Crystal record: Y2Mn2O7 (Fd-3m)

The starting structure is Materials Project mp-18831.

VASP relaxed the atoms and the lattice in PBE+U, with PBE PAW potentials (O, Mn_pv, Y_sv), a 520 eV cutoff, Gaussian smearing of 0.05 eV, U = 3.9 eV on Mn d and 4×4×4 k-points along the computed cell's own vectors. r2SCAN was run once at that geometry, with no U, from the same starting spins. The spins are collinear and spin–orbit coupling is left out, so no moment has an orbital part. An atom's moment is the part within a sphere round it, so the atoms' moments needn't add up to the cell's. In a test, such moments on V to Ni lay typically 0.2 to 0.4 μB from measured ordered moments. In a test, a search of spin orders like the one below ended with antiparallel spins for three in four known antiferromagnets, and with parallel ones for seven in eight ferromagnets.

Computing times, on virtual CPUs of a shared Intel Xeon server
Method | k-points | Work | Runs | Total CPU time
PBE+U (VASP) | 4×4×4 | 1 cell of 22 atoms, relaxed | 3 | 58 min
r2SCAN (VASP) | 4×4×4 | 1 cell of 22 atoms, fixed geometry | 1 | 28 min
A total includes any relaxation, mostly from another method's geometry, and further runs for band edges, spin states, other properties or references, whose cells and meshes can differ.

The PBE+U formation energy is against the pure elements, each relaxed by the same method but with no U on Mn. It includes the fitted corrections of Wang et al. (2021) that the Materials Project uses: −0.687 eV for each O and −1.668 eV for each Mn. In a test on known compounds, such values lay typically 0.05 eV per atom from measured enthalpies, and over 0.18 in one case of ten. It doesn't show whether the crystal is stable against other compounds.

Property | Method and value
Net spin moment of the 22-atom cell | PBE+U gives 12.00 μB, r2SCAN gives 11.99 μB
Formation energy | PBE+U gives −2.905 eV/atom
Volume | PBE+U gives 11.44 Å³ per atom

In PBE+U the state given has parallel spins, and a gap at the computed k-points. Its spins started with sizes of 5 μB on Mn. The crystal was first relaxed from a start with parallel spins, and two other patterns of signs were then tried at that geometry. The first state is the one given. The nearest other had antiparallel spins that don't cancel, with a net moment of 6.00 μB for this cell, and lay 17 meV per atom of Mn above it. An order that wasn't tried may lie lower. The relaxation kept the symmetry of the atoms and their starting spins. Any distortions of under 0.02 Å were then averaged out.

The crystal is cubic (Fd-3m). Its 22-atom cell in fractional coordinates:
a, b, c = 7.087, 7.087, 7.087 Å; α, β, γ = 60°, 60°, 60°
O 0.5 0.5 0.5
O 0.75 0.75 0.75
O 0.795 0.795 0.205
O 0.045 0.045 0.455
O 0.205 0.795 0.205
O 0.205 0.795 0.795
O 0.795 0.205 0.205
O 0.795 0.205 0.795
O 0.205 0.205 0.795
O 0.455 0.045 0.045
O 0.045 0.455 0.455
O 0.455 0.455 0.045
O 0.455 0.045 0.455
O 0.045 0.455 0.045
Mn 0.125 0.125 0.125
Mn 0.625 0.125 0.125
Mn 0.125 0.125 0.625
Mn 0.125 0.625 0.125
Y 0.625 0.625 0.625
Y 0.125 0.625 0.625
Y 0.625 0.625 0.125
Y 0.625 0.125 0.625

Spin moments in μB, in the same order of atoms:
PBE+U: −0.01 −0.01 −0.08 −0.08 −0.08 −0.08 −0.08 −0.08 −0.08 −0.08 −0.08 −0.08 −0.08 −0.08 3.20 3.20 3.20 3.20 0.03 0.03 0.03 0.03
r2SCAN: 0.00 0.00 −0.02 −0.02 −0.02 −0.02 −0.02 −0.02 −0.02 −0.02 −0.02 −0.02 −0.02 −0.02 2.97 2.97 2.97 2.97 0.03 0.03 0.03 0.03

The measured lattice constant a is 9.902 Å (quoted by Subramanian et al., 1996; the middle of 6 reports), while PBE+U gives 10.023 Å. The measured saturation moment per atom is 0.4818 μB at 5 K (Karoblis et al., 2023; it includes the orbital moment), while PBE+U gives 0.55 μB.